Relaxed structures from a DFT study of Ru on As's site in As2Se3 (C2/m)

They can include metastable forms and reference structures, such as a clean host or a free molecule. Learned potentials proposed many of the starting structures, and made any amorphous part.

A periodic cell (As19RuSe30, charge +2, atomic moments summing to 2.3 μB), relaxed in r2SCAN+rVV10:
50
Lattice="-0.8078 0 9.4708 6.8407 -9.333 0.0162 6.8407 9.333 0.0162" pbc="T T T"
Se 5.037 -1.754 0.186
Se 5.039 1.757 0.18
Se 5.026 -5.611 0.334
Se 5.034 5.609 0.324
Se 11.844 0 0.355
As 9.539 -3.692 1.3
As 9.54 0.002 1.345
As 9.53 3.693 1.3
As 2.801 -1.914 1.353
As 2.802 1.916 1.352
Se 7.164 -7.49 2.709
Se 7.023 -3.77 2.683
Se 6.991 -0.004 2.685
Se 7.009 3.766 2.674
Se 7.155 7.489 2.706
Se 3.443 -3.727 3.233
Se 10.197 -1.879 3.228
Se 10.186 1.881 3.222
Se 3.455 3.717 3.242
Se 3.509 -0.007 3.276
As 7.932 -1.89 4.041
As 7.918 1.886 4.033
As 8.031 -5.615 4.099
As 1.266 -0.003 4.099
As 8.018 5.611 4.088
As 4.872 -5.615 5.447
As 4.858 -1.918 5.356
As 11.694 0.003 5.446
As 4.861 1.914 5.354
As 4.866 5.619 5.438
Se 9.462 -3.747 6.335
Se 9.454 0.004 6.333
Se 9.464 3.75 6.34
Se 2.679 -1.789 6.428
Se 2.682 1.782 6.424
Se 5.822 -7.486 6.803
Se 5.83 -3.752 6.788
Se 5.612 -0.005 6.824
Se 5.828 3.751 6.782
Se 5.82 7.49 6.798
Ru 3.405 -0.001 8.078
As 3.387 -3.787 8.178
As 10.193 -1.833 8.178
As 10.191 1.837 8.18
As 3.395 3.785 8.173
Se 7.907 -5.66 9.223
Se 7.867 -1.886 9.184
Se 1.279 0.001 9.212
Se 7.864 1.874 9.181
Se 7.902 5.659 9.215

A periodic cell (As19RuSe30, charge -3), relaxed in r2SCAN+rVV10:
50
Lattice="-0.8078 0 9.4708 6.8407 -9.333 0.0162 6.8407 9.333 0.0162" pbc="T T T"
Se 5.014 -1.902 0.075
Se 11.836 -0.032 0.242
Se 5.023 -5.594 0.273
Se 4.972 5.689 0.323
As 9.524 -3.824 1.231
As 2.735 -1.885 1.189
As 2.87 1.734 1.237
As 9.618 3.654 1.54
As 9.568 0.104 1.55
Se 7.274 -7.522 2.618
Se 7.066 -3.828 2.822
Se 7.13 3.752 2.808
Se 7.123 7.496 2.758
Se 7.132 0.042 2.882
Se 10.659 1.839 3.032
Se 3.606 3.711 3.091
Se 3.59 -0.032 3.175
Se 3.533 -3.726 3.25
Se 10.262 -1.897 3.284
As 8.245 -5.716 4.046
As 1.355 -0.003 4.031
As 8.121 5.653 4.123
As 8.048 -1.966 4.188
As 7.923 1.882 4.399
As 4.605 -5.54 5.327
As 11.414 0.055 5.321
As 5.553 1.988 5.274
As 4.705 5.651 5.325
As 4.493 -1.533 5.869
Se 9.299 -3.826 6.257
Se 9.204 0.026 6.295
Se 9.232 3.717 6.276
Se 2.178 -1.911 6.436
Se 2.648 1.708 6.398
Se 5.654 -7.465 6.631
Se 5.878 3.931 6.716
Se 5.623 7.512 6.656
Se 5.583 -3.688 6.779
Se 5.964 0.354 7.003
Ru 3.566 -0.192 7.78
As 3.282 3.482 7.934
As 3.233 -3.835 8.194
As 10.119 1.83 8.241
As 10.063 -1.92 8.268
Se 1.328 -0.072 9.016
Se 7.888 -5.711 9.166
Se 7.79 -1.932 9.228
Se 7.848 1.887 9.34
Se 7.782 5.588 9.304
Se 4.271 1.613 9.461

A periodic cell (As39RuSe60, charge -2, atomic moments summing to 0.7 μB), relaxed in r2SCAN+rVV10:
100
Lattice="-13.6814 0 -0.0324 -6.0329 9.333 -9.487 -6.0329 -9.333 -9.487" pbc="T T T"
Se -13.859 0.004 -18.695
As -16.15 0.107 -17.569
Se -18.728 -0.012 -16.298
Se -11.816 -1.864 -16.173
Se -11.77 1.863 -16.227
Se -15.385 1.869 -15.958
Se -22.239 0.012 -15.859
Se -15.455 -1.835 -15.775
As -10.839 -3.755 -14.851
As -17.697 -1.872 -14.902
As -10.8 3.724 -14.867
As -10.74 -0.027 -14.798
As -18.199 1.856 -14.767
As -20.886 -1.94 -13.768
As -20.631 1.896 -13.811
As -14.141 -3.745 -13.652
As -14.131 -0.006 -13.591
As -14.123 3.74 -13.619
Se -9.507 -5.623 -12.723
Se -16.351 -3.718 -12.68
Se -9.387 -1.746 -12.7
Se -16.341 3.712 -12.665
Se -9.497 5.591 -12.748
Se -16.369 0.021 -12.634
Se -9.484 1.757 -12.488
Se -13.114 -5.595 -12.289
Se -19.929 -3.753 -12.309
Se -13.114 -1.838 -12.255
Se -19.901 3.736 -12.317
Se -13.098 5.584 -12.266
Se -20.18 -0.026 -12.218
Se -13.129 1.851 -12.211
Ru -8.688 -0.003 -11.018
As -8.763 3.609 -10.918
As -8.736 -7.475 -10.812
As -15.553 -5.615 -10.82
As -8.731 -3.738 -10.764
As -15.57 -1.857 -10.83
As -15.543 1.857 -10.829
As -15.572 5.578 -10.828
As -8.716 7.425 -10.747
Se -17.892 -5.606 -9.85
Se -11.068 -3.65 -9.868
Se -11.038 -7.463 -9.791
Se -17.91 -1.887 -9.849
Se -10.921 -0.004 -9.815
Se -17.916 1.878 -9.835
Se -11.046 3.695 -9.819
Se -17.899 5.607 -9.849
Se -11.048 7.39 -9.83
Se -7.91 -1.783 -9.354
Se -7.921 1.742 -9.363
Se -14.673 -7.466 -9.207
Se -7.827 -5.567 -9.198
Se -14.687 -3.731 -9.192
Se -14.695 -0.003 -9.172
Se -14.693 3.735 -9.177
Se -7.825 5.638 -9.166
Se -14.685 7.456 -9.188
As -10.211 -1.87 -8.294
As -10.159 5.603 -8.263
As -17.04 -7.473 -8.182
As -17.017 -3.735 -8.233
As -17.037 -0.001 -8.206
As -10.159 1.821 -8.222
As -17.035 3.701 -8.232
As -17.013 7.468 -8.213
As -10.101 -5.703 -8.055
Se -12.695 -5.591 -6.774
Se -12.626 -1.883 -6.767
Se -12.643 1.862 -6.751
Se -12.635 5.588 -6.769
Se -5.796 -3.74 -6.726
Se -5.809 -0.008 -6.737
Se -5.812 3.725 -6.742
Se -16.222 -5.613 -6.358
Se -16.247 -1.863 -6.367
Se -16.256 1.855 -6.391
Se -9.368 -3.777 -6.278
Se -9.38 -0.007 -6.296
Se -9.358 3.745 -6.252
Se -16.251 5.599 -6.315
As -11.616 -3.737 -5.393
As -4.782 -1.882 -5.362
As -11.62 -0.001 -5.409
As -4.791 1.86 -5.37
As -11.602 3.732 -5.395
As -14.911 -3.727 -4.182
As -8.112 1.865 -4.173
As -14.91 3.708 -4.152
As -8.074 -1.872 -4.141
As -14.899 -0.014 -4.135
Se -10.299 -1.875 -3.202
Se -3.457 0.006 -3.205
Se -10.316 1.862 -3.172
Se -13.89 -1.877 -2.794
Se -7.075 -0.003 -2.777
Se -13.895 1.853 -2.774
As -9.508 0.004 -1.325
Se -11.858 -0.006 -0.347

A periodic cell (As39RuSe60, charge -1), relaxed in r2SCAN+rVV10:
100
Lattice="-13.6814 0 -0.0324 -6.0329 9.333 -9.487 -6.0329 -9.333 -9.487" pbc="T T T"
Se -13.872 0.002 -18.663
As -16.197 0.002 -17.702
Se -18.677 0.003 -16.261
Se -11.795 -1.868 -16.185
Se -11.794 1.871 -16.187
Se -15.432 -1.865 -15.825
Se -22.234 0.002 -15.835
Se -15.431 1.864 -15.827
As -10.83 -3.746 -14.856
As -17.675 -1.878 -14.905
As -17.672 1.88 -14.907
As -10.836 3.747 -14.86
As -10.746 -0.003 -14.784
As -20.841 -1.925 -13.752
As -14.105 -3.743 -13.654
As -20.841 1.924 -13.743
As -14.101 3.742 -13.65
As -14.092 0 -13.614
Se -9.472 -5.616 -12.706
Se -16.323 -3.726 -12.685
Se -16.334 0.001 -12.672
Se -16.32 3.727 -12.684
Se -9.467 5.616 -12.7
Se -9.344 -1.761 -12.63
Se -9.344 1.765 -12.622
Se -13.085 -5.596 -12.277
Se -19.895 -3.749 -12.311
Se -13.088 -1.857 -12.253
Se -13.088 1.856 -12.251
Se -19.889 3.749 -12.305
Se -13.084 5.595 -12.273
Se -20.135 -0.004 -12.23
Ru -8.645 -0.002 -11.005
As -8.701 -7.451 -10.819
As -15.543 -5.601 -10.827
As -8.659 -3.708 -10.802
As -15.531 -1.862 -10.834
As -15.529 1.861 -10.831
As -8.658 3.711 -10.804
As -15.541 5.599 -10.826
As -8.698 7.446 -10.813
Se -11.012 -3.717 -9.857
Se -10.89 0.001 -9.862
Se -11.009 3.71 -9.856
Se -11.024 -7.448 -9.83
Se -17.869 -5.6 -9.844
Se -17.877 -1.876 -9.837
Se -17.875 1.876 -9.835
Se -17.867 5.598 -9.842
Se -11.021 7.445 -9.828
Se -7.904 -1.746 -9.337
Se -7.905 1.745 -9.34
Se -14.672 -7.466 -9.189
Se -7.813 -5.573 -9.172
Se -14.674 -3.732 -9.198
Se -14.67 -0.001 -9.188
Se -14.672 3.732 -9.196
Se -7.809 5.581 -9.164
Se -14.671 7.467 -9.19
As -10.17 -1.825 -8.252
As -17.004 -7.468 -8.193
As -10.144 -5.565 -8.19
As -17.007 -3.716 -8.229
As -16.997 -0.001 -8.192
As -10.166 1.82 -8.249
As -17.006 3.715 -8.228
As -10.14 5.568 -8.189
As -17.004 7.469 -8.192
Se -12.612 -5.579 -6.789
Se -12.637 1.863 -6.753
Se -12.61 5.576 -6.782
Se -5.787 -3.723 -6.745
Se -12.64 -1.858 -6.75
Se -5.787 -0.002 -6.736
Se -5.782 3.725 -6.738
Se -16.222 -1.863 -6.354
Se -16.221 1.86 -6.354
Se -16.233 -5.608 -6.308
Se -9.355 -3.745 -6.308
Se -9.371 -0.003 -6.346
Se -9.352 3.746 -6.303
Se -16.228 5.608 -6.306
As -11.6 -3.718 -5.404
As -4.774 -1.871 -5.364
As -11.616 0.002 -5.412
As -4.77 1.868 -5.359
As -11.598 3.715 -5.398
As -14.882 -3.72 -4.177
As -8.059 -1.866 -4.152
As -14.878 -0.001 -4.154
As -8.062 1.865 -4.154
As -14.886 3.718 -4.182
Se -10.286 -1.867 -3.202
Se -3.433 -0.002 -3.179
Se -10.288 1.865 -3.202
Se -13.882 -1.867 -2.788
Se -7.056 -0.002 -2.768
Se -13.883 1.864 -2.789
As -9.502 -0.001 -1.329
Se -11.838 -0.001 -0.33

A periodic cell (As39RuSe60, charge +1, atomic moments summing to 1.6 μB), relaxed in r2SCAN+rVV10:
100
Lattice="-13.6814 0 -0.0324 -6.0329 9.333 -9.487 -6.0329 -9.333 -9.487" pbc="T T T"
Se -13.862 0.001 -18.637
As -16.205 0.003 -17.684
Se -11.826 -1.858 -16.232
Se -18.673 0 -16.243
Se -11.827 1.861 -16.23
Se -15.424 -1.868 -15.823
Se -22.254 0 -15.806
Se -15.425 1.875 -15.826
As -10.843 -3.737 -14.873
As -17.663 -1.874 -14.888
As -10.811 0.002 -14.862
As -17.663 1.874 -14.892
As -10.844 3.74 -14.876
As -20.872 -1.921 -13.677
As -20.875 1.918 -13.673
As -14.079 -3.739 -13.597
As -14.079 -0.001 -13.576
As -14.066 3.733 -13.583
Se -9.47 -5.595 -12.658
Se -16.313 -3.732 -12.673
Se -16.325 0.002 -12.666
Se -16.306 3.733 -12.674
Se -9.467 5.592 -12.657
Se -9.371 -1.771 -12.563
Se -9.372 1.772 -12.56
Se -19.895 -3.749 -12.268
Se -19.892 3.742 -12.271
Se -13.066 -5.596 -12.222
Se -13.082 -1.857 -12.207
Se -20.101 -0.002 -12.175
Se -13.079 1.853 -12.2
Se -13.061 5.594 -12.213
Ru -8.665 -0.01 -10.918
As -8.689 -7.473 -10.792
As -15.531 -5.608 -10.806
As -8.689 -3.761 -10.789
As -15.529 -1.871 -10.813
As -15.528 1.865 -10.808
As -8.692 3.749 -10.777
As -15.53 5.599 -10.8
As -8.687 7.457 -10.79
Se -11.03 -7.456 -9.82
Se -17.874 -5.606 -9.822
Se -11.026 -3.711 -9.826
Se -17.886 -1.875 -9.816
Se -10.889 0.001 -9.822
Se -17.884 1.874 -9.813
Se -11.022 3.714 -9.827
Se -17.872 5.604 -9.82
Se -11.024 7.451 -9.816
Se -7.878 -1.755 -9.321
Se -7.881 1.751 -9.31
Se -14.658 -7.459 -9.173
Se -14.659 -3.731 -9.187
Se -14.66 0 -9.18
Se -14.657 3.73 -9.181
Se -14.657 7.463 -9.17
Se -7.814 -5.575 -9.149
Se -7.806 5.578 -9.147
As -16.996 -7.468 -8.197
As -10.159 -5.602 -8.179
As -17.002 -3.717 -8.218
As -10.153 -1.853 -8.191
As -16.991 0.001 -8.192
As -10.152 1.853 -8.188
As -17.001 3.721 -8.215
As -10.149 5.6 -8.172
As -16.996 7.474 -8.195
Se -12.627 -5.593 -6.772
Se -5.791 -3.73 -6.755
Se -12.591 -1.863 -6.804
Se -5.795 0 -6.757
Se -12.602 1.86 -6.778
Se -5.79 3.732 -6.755
Se -12.611 5.589 -6.771
Se -9.373 -0.001 -6.354
Se -16.235 -5.611 -6.28
Se -9.372 -3.738 -6.316
Se -16.227 -1.863 -6.334
Se -16.227 1.863 -6.331
Se -9.362 3.742 -6.304
Se -16.234 5.611 -6.278
As -11.607 -3.733 -5.403
As -4.788 -1.863 -5.39
As -11.613 0 -5.416
As -4.787 1.864 -5.387
As -11.598 3.731 -5.389
As -14.878 -3.723 -4.134
As -8.024 -1.869 -4.088
As -14.87 0.001 -4.119
As -8.026 1.862 -4.092
As -14.882 3.718 -4.137
Se -10.267 -1.864 -3.182
Se -10.271 1.857 -3.188
Se -3.429 0 -3.146
Se -13.865 -1.865 -2.761
Se -13.867 1.863 -2.758
Se -7.028 -0.004 -2.715
As -9.491 -0.006 -1.317
Se -11.838 -0.001 -0.329

A periodic cell (As39RuSe60, charge -3), relaxed in r2SCAN+rVV10:
100
Lattice="-13.6814 0 -0.0324 -6.0329 9.333 -9.487 -6.0329 -9.333 -9.487" pbc="T T T"
Se -13.827 0.006 -18.731
As -16.111 0.124 -17.516
Se -18.66 0.001 -16.231
Se -11.736 1.875 -16.239
Se -11.793 -1.86 -16.114
Se -15.248 1.877 -15.975
Se -22.212 0.012 -15.863
Se -15.404 -1.811 -15.71
As -10.794 3.715 -14.863
As -10.818 -3.78 -14.815
As -17.65 -1.874 -14.839
As -10.685 -0.08 -14.741
As -18.126 1.845 -14.654
As -20.539 1.915 -13.861
As -20.862 -1.923 -13.785
As -14.133 -3.745 -13.659
As -14.123 0.001 -13.57
As -14.101 3.74 -13.585
Se -9.51 5.585 -12.757
Se -9.523 -5.614 -12.73
Se -16.34 -3.714 -12.665
Se -9.387 -1.729 -12.728
Se -16.359 0.015 -12.602
Se -16.328 3.72 -12.635
Se -9.56 1.795 -12.456
Se -13.101 -5.59 -12.286
Se -19.933 -3.736 -12.327
Se -13.096 -1.828 -12.25
Se -19.914 3.737 -12.316
Se -20.194 -0.024 -12.219
Se -13.124 1.859 -12.161
Se -13.081 5.582 -12.243
Ru -8.679 -0.037 -11.028
As -8.78 3.563 -10.982
As -8.733 -7.492 -10.819
As -15.528 -5.622 -10.785
As -15.562 -1.86 -10.802
As -15.519 1.855 -10.802
As -15.561 5.588 -10.808
As -8.724 -3.744 -10.735
As -8.682 7.413 -10.712
Se -11.019 -7.477 -9.751
Se -17.878 -5.592 -9.843
Se -11.057 -3.642 -9.842
Se -17.896 -1.868 -9.846
Se -10.904 0.001 -9.804
Se -17.911 1.886 -9.815
Se -17.883 5.61 -9.848
Se -11.018 7.368 -9.79
Se -11.046 3.717 -9.733
Se -7.909 -1.783 -9.362
Se -7.911 1.732 -9.397
Se -14.645 -7.466 -9.198
Se -7.805 -5.546 -9.221
Se -14.681 -3.739 -9.155
Se -14.674 7.463 -9.15
Se -14.688 -0.002 -9.143
Se -14.69 3.732 -9.146
Se -7.791 5.676 -9.127
As -10.19 -1.873 -8.272
As -17.02 -3.751 -8.208
As -17.04 -0.004 -8.19
As -10.138 1.829 -8.229
As -17.036 3.698 -8.221
As -10.121 5.603 -8.232
As -17 7.47 -8.191
As -17.062 -7.478 -8.148
As -10.07 -5.718 -8.008
Se -12.626 -5.607 -6.71
Se -5.793 -3.722 -6.71
Se -12.613 -1.882 -6.715
Se -5.8 0 -6.713
Se -12.611 1.86 -6.711
Se -5.807 3.725 -6.706
Se -12.594 5.592 -6.722
Se -16.222 -5.598 -6.366
Se -16.244 1.861 -6.368
Se -16.234 -1.856 -6.345
Se -16.231 5.604 -6.297
Se -9.336 -3.79 -6.246
Se -9.344 -0.018 -6.248
Se -9.308 3.741 -6.202
As -11.594 -0.01 -5.368
As -11.574 3.728 -5.359
As -11.58 -3.74 -5.345
As -4.779 -1.894 -5.339
As -4.779 1.856 -5.33
As -14.925 -3.726 -4.196
As -8.111 1.869 -4.181
As -14.924 3.725 -4.173
As -8.071 -1.863 -4.139
As -14.911 -0.008 -4.146
Se -10.294 -1.884 -3.18
Se -3.469 0.004 -3.195
Se -10.308 1.858 -3.148
Se -13.895 -1.88 -2.81
Se -7.06 -0.01 -2.775
Se -13.902 1.868 -2.795
As -9.482 0.022 -1.298
Se -11.841 -0.005 -0.331

A periodic cell (As39RuSe60, atomic moments summing to 0.9 μB), relaxed in r2SCAN+rVV10:
100
Lattice="-13.6814 0 -0.0324 -6.0329 9.333 -9.487 -6.0329 -9.333 -9.487" pbc="T T T"
Se -13.876 0.001 -18.662
As -16.206 0.001 -17.696
Se -11.817 -1.853 -16.219
Se -18.673 0.002 -16.246
Se -11.817 1.857 -16.221
Se -15.435 -1.865 -15.822
Se -22.248 0 -15.818
Se -15.434 1.864 -15.823
As -10.84 -3.745 -14.871
As -17.673 -1.879 -14.892
As -17.671 1.88 -14.894
As -10.843 3.746 -14.87
As -10.796 0 -14.849
As -20.842 -1.918 -13.73
As -20.845 1.917 -13.722
As -14.099 -3.741 -13.638
As -14.086 0 -13.604
As -14.097 3.74 -13.636
Se -9.468 -5.591 -12.678
Se -16.321 -3.727 -12.678
Se -16.33 0 -12.669
Se -16.32 3.728 -12.677
Se -9.466 5.593 -12.675
Se -9.34 -1.764 -12.595
Se -9.344 1.764 -12.592
Se -13.085 -5.598 -12.267
Se -19.896 -3.752 -12.306
Se -19.893 3.752 -12.302
Se -13.084 5.596 -12.266
Se -13.09 -1.856 -12.24
Se -20.106 -0.004 -12.212
Se -13.088 1.854 -12.238
Ru -8.642 -0.001 -10.991
As -8.705 -7.458 -10.809
As -15.532 -5.597 -10.824
As -8.677 -3.726 -10.794
As -15.529 -1.865 -10.83
As -15.527 1.864 -10.829
As -8.677 3.729 -10.795
As -15.531 5.597 -10.823
As -8.703 7.459 -10.807
Se -10.899 0.002 -9.854
Se -11.028 -7.452 -9.823
Se -17.868 -5.605 -9.833
Se -11.014 -3.718 -9.847
Se -17.881 -1.879 -9.828
Se -17.879 1.879 -9.826
Se -11.014 3.714 -9.846
Se -17.866 5.605 -9.832
Se -11.027 7.45 -9.821
Se -7.892 -1.744 -9.326
Se -7.894 1.745 -9.329
Se -14.661 -7.463 -9.19
Se -7.814 -5.573 -9.174
Se -14.665 -3.728 -9.193
Se -14.661 0.001 -9.186
Se -14.664 3.728 -9.191
Se -7.814 5.576 -9.172
Se -14.662 7.463 -9.19
As -16.989 -7.469 -8.207
As -10.144 -5.576 -8.177
As -16.999 -3.717 -8.227
As -10.167 -1.824 -8.241
As -16.986 0 -8.207
As -10.168 1.823 -8.237
As -16.999 3.719 -8.226
As -10.144 5.577 -8.175
As -16.99 7.469 -8.205
Se -12.609 -5.58 -6.779
Se -12.637 -1.86 -6.753
Se -12.635 1.864 -6.756
Se -12.609 5.58 -6.775
Se -5.795 -3.728 -6.749
Se -5.788 0 -6.742
Se -5.794 3.73 -6.746
Se -16.237 -5.609 -6.292
Se -9.36 -3.744 -6.304
Se -16.233 -1.861 -6.341
Se -9.374 -0.002 -6.339
Se -16.232 1.861 -6.342
Se -9.358 3.746 -6.302
Se -16.234 5.609 -6.292
As -11.604 -3.716 -5.396
As -4.786 -1.866 -5.37
As -11.62 0.002 -5.412
As -4.784 1.865 -5.369
As -11.603 3.715 -5.393
As -14.881 -3.712 -4.166
As -14.882 3.712 -4.17
As -8.055 -1.864 -4.143
As -14.88 0 -4.15
As -8.057 1.866 -4.145
Se -10.284 -1.867 -3.194
Se -3.436 -0.001 -3.164
Se -10.284 1.867 -3.194
Se -13.879 -1.858 -2.782
Se -7.047 0 -2.768
Se -13.88 1.859 -2.784
As -9.493 -0.001 -1.339
Se -11.833 -0.001 -0.339

A periodic cell (As39RuSe60, charge -3), relaxed in r2SCAN+rVV10:
100
Lattice="-13.6814 0 -0.0324 -6.0329 9.333 -9.487 -6.0329 -9.333 -9.487" pbc="T T T"
Se -13.829 0 -18.735
As -16.099 0.132 -17.474
Se -11.749 1.916 -16.265
Se -11.842 -1.858 -16.215
Se -18.623 0.043 -16.127
Se -15.16 1.842 -15.975
Se -22.291 0.018 -15.772
Se -15.434 -1.881 -15.705
As -10.838 -3.744 -14.875
As -17.652 -1.89 -14.776
As -10.837 -0.027 -14.82
As -10.749 3.742 -14.829
As -17.908 1.897 -14.61
As -20.264 1.977 -13.732
As -14.215 -3.762 -13.641
As -14.184 -0.01 -13.598
As -14.096 3.745 -13.572
As -21.302 -1.492 -13.14
Se -9.476 5.583 -12.777
Se -9.575 -5.61 -12.733
Se -16.418 -3.775 -12.645
Se -9.911 -1.882 -12.556
Se -16.403 0.031 -12.635
Se -9.453 1.744 -12.574
Se -16.315 3.766 -12.624
Se -13.121 -5.596 -12.269
Se -19.853 3.906 -12.251
Se -20.114 -3.635 -12.172
Se -13.224 -1.877 -12.23
Se -13.12 1.843 -12.209
Se -13.047 5.589 -12.238
Se -19.803 0.357 -11.995
Ru -8.548 -0.166 -11.181
As -8.778 3.517 -11.053
As -8.715 -7.483 -10.78
As -15.548 -5.638 -10.768
As -8.801 -3.808 -10.76
As -15.618 -1.873 -10.815
As -15.508 1.892 -10.765
As -15.531 5.634 -10.766
As -8.719 7.408 -10.715
Se -10.807 -0.06 -9.952
Se -17.89 -5.614 -9.806
Se -17.958 -1.842 -9.796
Se -17.87 1.943 -9.765
Se -11.038 3.667 -9.809
Se -17.845 5.63 -9.805
Se -11.037 7.37 -9.804
Se -11.02 -7.477 -9.704
Se -11.133 -3.74 -9.702
Se -7.865 1.643 -9.485
Se -7.874 -1.868 -9.407
Se -14.638 -7.447 -9.162
Se -7.812 -5.563 -9.231
Se -14.704 -3.702 -9.169
Se -14.687 -0.026 -9.194
Se -7.829 5.657 -9.15
Se -14.633 3.728 -9.146
Se -14.66 7.478 -9.1
As -10.163 -1.9 -8.305
As -10.096 1.766 -8.33
As -10.155 5.565 -8.267
As -17.03 -3.741 -8.181
As -17.052 0.003 -8.2
As -16.977 3.739 -8.152
As -16.994 7.498 -8.152
As -17.04 -7.46 -8.117
As -10.087 -5.702 -8.006
Se -12.606 -1.871 -6.755
Se -12.606 1.826 -6.825
Se -5.768 3.72 -6.766
Se -12.571 -5.588 -6.692
Se -5.778 -3.734 -6.682
Se -5.778 0.008 -6.723
Se -12.63 5.593 -6.711
Se -16.204 -5.588 -6.384
Se -16.231 -1.85 -6.367
Se -9.316 -3.753 -6.274
Se -9.351 -0.021 -6.273
Se -16.216 1.88 -6.342
Se -9.351 3.699 -6.278
Se -16.241 5.669 -6.288
As -11.555 -3.698 -5.366
As -11.598 0.003 -5.43
As -11.604 3.691 -5.441
As -4.748 -1.859 -5.335
As -4.749 1.867 -5.336
As -14.856 -3.659 -4.171
As -8.036 -1.858 -4.108
As -14.899 0.051 -4.142
As -8.089 1.857 -4.138
As -14.982 3.863 -4.134
Se -3.464 0.018 -3.233
Se -10.251 -1.862 -3.147
Se -10.291 1.847 -3.114
Se -13.886 -1.822 -2.786
Se -7.023 0.011 -2.759
Se -13.931 1.928 -2.798
As -9.489 0.041 -1.27
Se -11.829 0.011 -0.338

A periodic cell (As19RuSe30, charge -3), relaxed in r2SCAN+rVV10:
50
Lattice="-0.8078 0 9.4708 6.8407 -9.333 0.0162 6.8407 9.333 0.0162" pbc="T T T"
Se 5.007 -1.777 0.137
Se 5.003 1.76 0.103
Se 5.049 -5.568 0.332
Se 11.869 -0.027 0.303
Se 5.005 5.7 0.4
As 9.53 -3.739 1.244
As 2.758 -1.877 1.232
As 2.785 1.812 1.311
As 9.65 3.613 1.462
As 9.587 0.13 1.586
Se 7.215 -7.531 2.793
Se 7.037 -3.76 2.811
Se 7.064 0.025 2.754
Se 7.034 3.809 2.801
Se 7.143 7.469 2.859
Se 10.434 1.872 3.07
Se 3.619 -0.001 3.183
Se 3.58 3.735 3.222
Se 3.559 -3.763 3.342
Se 10.246 -1.802 3.335
As 1.395 -0.015 4.113
As 8.228 -5.691 4.16
As 7.989 -1.957 4.155
As 8.136 5.616 4.211
As 7.46 1.882 4.314
As 5.138 1.907 5.113
As 4.905 -1.977 5.244
As 4.732 5.63 5.317
As 4.728 -5.636 5.403
As 11.505 -0.004 5.46
Se 9.34 -3.743 6.233
Se 2.731 -1.764 6.315
Se 9.351 3.718 6.341
Se 9.298 0.037 6.434
Se 2.429 1.779 6.554
Se 5.777 3.756 6.639
Se 5.846 -3.811 6.679
Se 5.568 -0.012 6.748
Se 5.748 7.468 6.702
Se 5.712 -7.512 6.783
Ru 3.443 -0.013 7.95
As 3.251 3.564 8
As 3.343 -3.774 8.192
As 10.156 1.8 8.216
As 10.146 -1.878 8.305
Se 7.887 5.701 9.127
Se 7.858 -5.609 9.235
Se 7.828 -1.949 9.194
Se 1.241 -0.04 9.183
Se 7.86 1.905 9.299

A periodic cell (As39RuSe60, charge -3), relaxed in r2SCAN+rVV10:
100
Lattice="-13.6814 0 -0.0324 -6.0329 9.333 -9.487 -6.0329 -9.333 -9.487" pbc="T T T"
Se -13.817 0 -18.715
As -16.105 0.118 -17.517
Se -11.804 -1.859 -16.151
Se -18.656 -0.005 -16.249
Se -11.733 1.861 -16.217
Se -15.256 1.866 -15.976
Se -22.222 -0.001 -15.867
Se -15.414 -1.833 -15.717
As -17.66 -1.88 -14.863
As -10.822 -3.766 -14.835
As -10.71 -0.052 -14.778
As -10.764 3.715 -14.834
As -18.146 1.843 -14.657
As -20.541 1.9 -13.871
As -20.852 -1.924 -13.748
As -14.122 -3.746 -13.634
As -14.133 -0.011 -13.57
As -14.124 3.744 -13.597
Se -9.509 5.603 -12.77
Se -9.503 -5.62 -12.727
Se -16.33 -3.729 -12.656
Se -9.374 -1.74 -12.724
Se -16.366 0.003 -12.606
Se -16.341 3.725 -12.64
Se -9.576 1.783 -12.457
Se -13.089 -5.599 -12.267
Se -19.915 -3.751 -12.296
Se -19.925 3.73 -12.324
Se -13.094 -1.839 -12.24
Se -20.197 -0.023 -12.189
Se -13.139 1.856 -12.177
Se -13.08 5.578 -12.247
Ru -8.677 -0.043 -11.014
As -8.807 3.556 -10.984
As -8.716 -7.49 -10.8
As -15.53 -5.62 -10.783
As -15.565 -1.867 -10.8
As -15.533 1.854 -10.823
As -15.563 5.581 -10.808
As -8.721 -3.74 -10.747
As -8.688 7.412 -10.708
Se -17.887 5.614 -9.852
Se -17.875 -5.607 -9.839
Se -11.056 -3.653 -9.85
Se -17.902 -1.879 -9.85
Se -10.906 -0.019 -9.81
Se -17.925 1.881 -9.829
Se -11.069 3.712 -9.754
Se -11.031 7.375 -9.799
Se -11.015 -7.472 -9.75
Se -7.898 -1.783 -9.352
Se -7.924 1.741 -9.396
Se -14.647 -7.466 -9.182
Se -7.801 -5.552 -9.217
Se -14.68 -3.731 -9.154
Se -14.699 0.001 -9.156
Se -14.697 3.725 -9.155
Se -14.672 7.449 -9.158
Se -7.794 5.668 -9.143
As -10.187 -1.878 -8.281
As -10.132 5.592 -8.251
As -17.035 -7.485 -8.154
As -17.023 -3.746 -8.206
As -17.051 0.003 -8.201
As -10.15 1.822 -8.231
As -17.043 3.696 -8.229
As -16.999 7.468 -8.198
As -10.063 -5.724 -8.014
Se -12.6 5.585 -6.751
Se -12.634 -5.607 -6.725
Se -5.792 -3.732 -6.707
Se -12.619 -1.888 -6.746
Se -5.814 0.003 -6.736
Se -12.629 1.85 -6.732
Se -5.814 3.726 -6.726
Se -16.216 -5.6 -6.37
Se -16.246 -1.851 -6.366
Se -16.257 1.861 -6.392
Se -9.364 -0.015 -6.269
Se -16.243 5.599 -6.317
Se -9.341 -3.781 -6.243
Se -9.334 3.733 -6.227
As -11.597 -3.741 -5.368
As -11.607 -0.012 -5.393
As -4.787 1.855 -5.357
As -11.581 3.724 -5.382
As -4.777 -1.884 -5.349
As -14.923 -3.729 -4.193
As -8.092 1.865 -4.154
As -8.062 -1.872 -4.128
As -14.9 -0.014 -4.137
As -14.905 3.718 -4.146
Se -10.28 -1.87 -3.17
Se -3.451 0.014 -3.206
Se -10.292 1.857 -3.139
Se -13.892 -1.885 -2.801
Se -7.05 -0.007 -2.762
Se -13.888 1.857 -2.777
As -9.485 0.012 -1.3
Se -11.84 -0.003 -0.346
